Crystal record: IrTl2BiO8 (Cmmm)

IrTl2BiO8 was built from IrIn2BiO8 (Cmmm) by replacing In by Tl.

Method
VASP relaxed the cell in r2SCAN, with PBE PAW potentials (O, Ir, Tl_d, Bi_d), a 520 eV cutoff, Gaussian smearing of 0.1 eV. That geometry also served for TM (VASP). A copy was also relaxed with PBEsol (VASP) and the machine-learned potential SevenNet-l3i5.

Computing times, on virtual CPUs of a shared Intel Xeon server
Method | k-points | One run
r2SCAN (VASP) | 6×6×5 | not given
r2SCAN (GPAW) | 6×6×5 | 12 min on 8 CPUs
PBEsol (VASP) | 6×6×5 | not given
TM (VASP) | 6×6×5 | not given
rSCAN (VASP) | 6×6×5 | not given
HSE06 (VASP) | 4×4×3 | not given
SevenNet-l3i5 | n/a | under 1 s on 1 CPU
One run is the wall time to compute the 12-atom cell from scratch, at fixed geometry with those k-points, plus any analysis of its bands, orbitals and charges, which differs between methods.

r2SCAN tends to overstate a metal's moments. r2SCAN often misses the gap of magnetic compounds like this one. TM is Tao and Mo's meta-GGA, which comes from an expansion of the density matrix. The density of states is a broadened average over interpolated bands, and can be 20% or more from the value at the Fermi level itself. The spins were started parallel, and another order may lie lower.

Structure
data_IrTl2BiO8
_symmetry_space_group_name_H-M 'Cmmm'
_symmetry_Int_Tables_number 65
_cell_length_a 6.916
_cell_length_b 7.157
_cell_length_c 6.632
_cell_angle_alpha 90
_cell_angle_beta 90
_cell_angle_gamma 90
loop_
_atom_site_label
_atom_site_fract_x
_atom_site_fract_y
_atom_site_fract_z
O1 0.3021 0 0
O2 0.2793 0 0.5
O3 0 0.1772 0.2706
Tl1 0 0.5 0.2563
Ir1 0 0 0.5
Bi1 0 0 0

Properties
Property | Method and value
Formation energy (eV/atom) | r2SCAN gives −0.820, SevenNet-l3i5 gives −0.691
Spin moment per atom (μB) | r2SCAN gives 0.16, PBEsol gives 0.10, TM gives 0.14
Volume per atom (Å³) | r2SCAN gives 13.68, SevenNet-l3i5 gives 14.26
Bulk modulus (GPa) | SevenNet-l3i5 gives 94
Density of states within 0.4 eV of E_F (states/eV per atom) | r2SCAN gives 0.14, PBEsol gives 0.34, TM gives 0.24

It has no band gap in r2SCAN, and the states at the Fermi level are mainly O p and Ir d.

Stability
At 0 K, SevenNet-l3i5 finds no imaginary vibration in a supercell of 48 atoms.